Relaxed structures: Zn2ScGa3O8

In Zn2ScGa3O8, every Ga atom was replaced by Al or In. Each began in the structure of Zn2ScGa3O8, and the atoms and the lattice relaxed within its symmetry.

Zn2ScGa3O8 (R-3m), relaxed in HSE06 (our DFT code):
{"group": "R-3m", "cell": {"a": 5.939, "c": 14.764}, "sites": [["Ga", "9e", 0, 0.5, 0], ["O", "6c", 0, 0, 0.2613], ["O", "18h", 0.0253, 0.5127, 0.258], ["Sc", "3b", 0, 0, 0.5], ["Zn", "6c", 0, 0, 0.1231]]}

Zn2ScGa3O8 (R-3m), relaxed in SG4 (VASP):
{"group": "R-3m", "cell": {"a": 5.949, "c": 14.76}, "sites": [["Ga", "9e", 0, 0.5, 0], ["O", "6c", 0, 0, 0.2609], ["O", "18h", 0.0241, 0.5121, 0.2577], ["Sc", "3b", 0, 0, 0.5], ["Zn", "6c", 0, 0, 0.1233]]}

Zn2ScGa3O8 (R-3m), relaxed in PBEsol+U (VASP):
{"group": "R-3m", "cell": {"a": 5.896, "c": 14.583}, "sites": [["Ga", "9e", 0, 0.5, 0], ["O", "6c", 0, 0, 0.2588], ["O", "18h", 0.0178, 0.5089, 0.2567], ["Sc", "3b", 0, 0, 0.5], ["Zn", "6c", 0, 0, 0.1225]]}

Zn2ScGa3O8 (R-3m), relaxed in r2SCAN+D3(BJ)-ATM (our DFT code):
{"group": "R-3m", "cell": {"a": 5.921, "c": 14.723}, "sites": [["Ga", "9e", 0, 0.5, 0], ["O", "6c", 0, 0, 0.261], ["O", "18h", 0.0238, 0.5119, 0.258], ["Sc", "3b", 0, 0, 0.5], ["Zn", "6c", 0, 0, 0.1235]]}

Zn2ScGa3O8 (R-3m), relaxed in LDA (CP2K):
{"group": "R-3m", "cell": {"a": 5.906, "c": 14.609}, "sites": [["Ga", "9e", 0, 0.5, 0], ["O", "6c", 0, 0, 0.2609], ["O", "18h", 0.0236, 0.5118, 0.2572], ["Sc", "3b", 0, 0, 0.5], ["Zn", "6c", 0, 0, 0.1234]]}

Zn2ScAl3O8 (R-3m), relaxed in HSE06 (our DFT code):
{"group": "R-3m", "cell": {"a": 5.768, "c": 14.613}, "sites": [["Al", "9e", 0, 0.5, 0], ["O", "6c", 0, 0, 0.263], ["O", "18h", 0.0283, 0.5141, 0.2618], ["Sc", "3b", 0, 0, 0.5], ["Zn", "6c", 0, 0, 0.1239]]}

Zn2ScAl3O8 (R-3m), relaxed in r2SCAN (our DFT code):
{"group": "R-3m", "cell": {"a": 5.764, "c": 14.615}, "sites": [["Al", "9e", 0, 0.5, 0], ["O", "6c", 0, 0, 0.263], ["O", "18h", 0.0272, 0.5136, 0.2619], ["Sc", "3b", 0, 0, 0.5], ["Zn", "6c", 0, 0, 0.1244]]}

Zn2ScAl3O8 (R-3m), relaxed in SG4 (VASP):
{"group": "R-3m", "cell": {"a": 5.77, "c": 14.624}, "sites": [["Al", "9e", 0, 0.5, 0], ["O", "6c", 0, 0, 0.263], ["O", "18h", 0.0273, 0.5137, 0.2618], ["Sc", "3b", 0, 0, 0.5], ["Zn", "6c", 0, 0, 0.1248]]}

Zn2ScAl3O8 (R-3m), relaxed in PBEsol+U (VASP):
{"group": "R-3m", "cell": {"a": 5.725, "c": 14.448}, "sites": [["Al", "9e", 0, 0.5, 0], ["O", "6c", 0, 0, 0.261], ["O", "18h", 0.0215, 0.5108, 0.2608], ["Sc", "3b", 0, 0, 0.5], ["Zn", "6c", 0, 0, 0.1233]]}

Zn2ScAl3O8 (R-3m), relaxed in r2SCAN+D3(BJ)-ATM (our DFT code):
{"group": "R-3m", "cell": {"a": 5.751, "c": 14.588}, "sites": [["Al", "9e", 0, 0.5, 0], ["O", "6c", 0, 0, 0.263], ["O", "18h", 0.027, 0.5135, 0.2619], ["Sc", "3b", 0, 0, 0.5], ["Zn", "6c", 0, 0, 0.1247]]}

Zn2ScAl3O8 (R-3m), relaxed in LDA (CP2K):
{"group": "R-3m", "cell": {"a": 5.713, "c": 14.471}, "sites": [["Al", "9e", 0, 0.5, 0], ["O", "6c", 0, 0, 0.2632], ["O", "18h", 0.0269, 0.5135, 0.2616], ["Sc", "3b", 0, 0, 0.5], ["Zn", "6c", 0, 0, 0.125]]}

Zn2ScIn3O8 (R-3m), relaxed in PBEsol (our DFT code):
{"group": "R-3m", "cell": {"a": 6.293, "c": 15.247}, "sites": [["In", "9d", 0, 0.5, 0.5], ["O", "6c", 0, 0, 0.2441], ["O", "18h", 0.0196, 0.5098, 0.749], ["Sc", "3a", 0, 0, 0], ["Zn", "6c", 0, 0, 0.3764]]}

Zn2ScIn3O8 (R-3m), relaxed in r2SCAN (our DFT code):
{"group": "R-3m", "cell": {"a": 6.296, "c": 15.287}, "sites": [["In", "9d", 0, 0.5, 0.5], ["O", "6c", 0, 0, 0.2438], ["O", "18h", 0.0199, 0.5099, 0.7496], ["Sc", "3a", 0, 0, 0], ["Zn", "6c", 0, 0, 0.376]]}

Zn2ScIn3O8 (R-3m), relaxed in SG4 (VASP):
{"group": "R-3m", "cell": {"a": 6.303, "c": 15.288}, "sites": [["In", "9d", 0, 0.5, 0.5], ["O", "6c", 0, 0, 0.2441], ["O", "18h", 0.0198, 0.5099, 0.7491], ["Sc", "3a", 0, 0, 0], ["Zn", "6c", 0, 0, 0.3765]]}

Zn2ScIn3O8 (R-3m), relaxed in PBEsol+U (VASP):
{"group": "R-3m", "cell": {"a": 6.242, "c": 15.136}, "sites": [["In", "9d", 0, 0.5, 0.5], ["O", "6c", 0, 0, 0.2464], ["O", "18h", 0.0134, 0.5067, 0.7483], ["Sc", "3a", 0, 0, 0], ["Zn", "6c", 0, 0, 0.3761]]}

Zn2ScIn3O8 (R-3m), relaxed in r2SCAN+D3(BJ)-ATM (our DFT code):
{"group": "R-3m", "cell": {"a": 6.283, "c": 15.252}, "sites": [["In", "9d", 0, 0.5, 0.5], ["O", "6c", 0, 0, 0.2439], ["O", "18h", 0.0196, 0.5098, 0.7495], ["Sc", "3a", 0, 0, 0], ["Zn", "6c", 0, 0, 0.3761]]}

Zn2ScIn3O8 (R-3m), relaxed in LDA (CP2K):
{"group": "R-3m", "cell": {"a": 6.257, "c": 15.121}, "sites": [["In", "9d", 0, 0.5, 0.5], ["O", "6c", 0, 0, 0.2444], ["O", "18h", 0.0192, 0.5096, 0.7486], ["Sc", "3a", 0, 0, 0], ["Zn", "6c", 0, 0, 0.3766]]}

Zn2ScAl3O8 (R-3m), held on the lattice of Zn2ScGa3O8, relaxed in HSE06 (our DFT code):
{"group": "R-3m", "cell": {"a": 5.939, "c": 14.764}, "sites": [["Al", "9e", 0, 0.5, 0], ["O", "6c", 0, 0, 0.2632], ["O", "18h", 0.0313, 0.5156, 0.262], ["Sc", "3b", 0, 0, 0.5], ["Zn", "6c", 0, 0, 0.1211]]}

Zn2ScAl3O8 (R-3m), held on the lattice of Zn2ScGa3O8, relaxed in PBEsol (our DFT code):
{"group": "R-3m", "cell": {"a": 5.94, "c": 14.725}, "sites": [["Al", "9e", 0, 0.5, 0], ["O", "6c", 0, 0, 0.263], ["O", "18h", 0.03, 0.515, 0.2616], ["Sc", "3b", 0, 0, 0.5], ["Zn", "6c", 0, 0, 0.1216]]}

Zn2ScAl3O8 (R-3m), held on the lattice of Zn2ScGa3O8, relaxed in r2SCAN (our DFT code):
{"group": "R-3m", "cell": {"a": 5.933, "c": 14.751}, "sites": [["Al", "9e", 0, 0.5, 0], ["O", "6c", 0, 0, 0.2631], ["O", "18h", 0.0303, 0.5152, 0.262], ["Sc", "3b", 0, 0, 0.5], ["Zn", "6c", 0, 0, 0.1215]]}

Zn2ScAl3O8 (R-3m), held on the lattice of Zn2ScGa3O8, relaxed in SG4 (VASP):
{"group": "R-3m", "cell": {"a": 5.949, "c": 14.76}, "sites": [["Al", "9e", 0, 0.5, 0], ["O", "6c", 0, 0, 0.2631], ["O", "18h", 0.0306, 0.5153, 0.2619], ["Sc", "3b", 0, 0, 0.5], ["Zn", "6c", 0, 0, 0.1215]]}

Zn2ScAl3O8 (R-3m), held on the lattice of Zn2ScGa3O8, relaxed in PBEsol+U (VASP):
{"group": "R-3m", "cell": {"a": 5.896, "c": 14.583}, "sites": [["Al", "9e", 0, 0.5, 0], ["O", "6c", 0, 0, 0.2615], ["O", "18h", 0.0247, 0.5124, 0.2609], ["Sc", "3b", 0, 0, 0.5], ["Zn", "6c", 0, 0, 0.1206]]}

Zn2ScAl3O8 (R-3m), held on the lattice of Zn2ScGa3O8, relaxed in r2SCAN+D3(BJ)-ATM (our DFT code):
{"group": "R-3m", "cell": {"a": 5.921, "c": 14.723}, "sites": [["Al", "9e", 0, 0.5, 0], ["O", "6c", 0, 0, 0.263], ["O", "18h", 0.0301, 0.515, 0.262], ["Sc", "3b", 0, 0, 0.5], ["Zn", "6c", 0, 0, 0.1216]]}

Zn2ScAl3O8 (R-3m), held on the lattice of Zn2ScGa3O8, relaxed in LDA (CP2K):
{"group": "R-3m", "cell": {"a": 5.906, "c": 14.61}, "sites": [["Al", "9e", 0, 0.5, 0], ["O", "6c", 0, 0, 0.2631], ["O", "18h", 0.0303, 0.5152, 0.2617], ["Sc", "3b", 0, 0, 0.5], ["Zn", "6c", 0, 0, 0.1217]]}
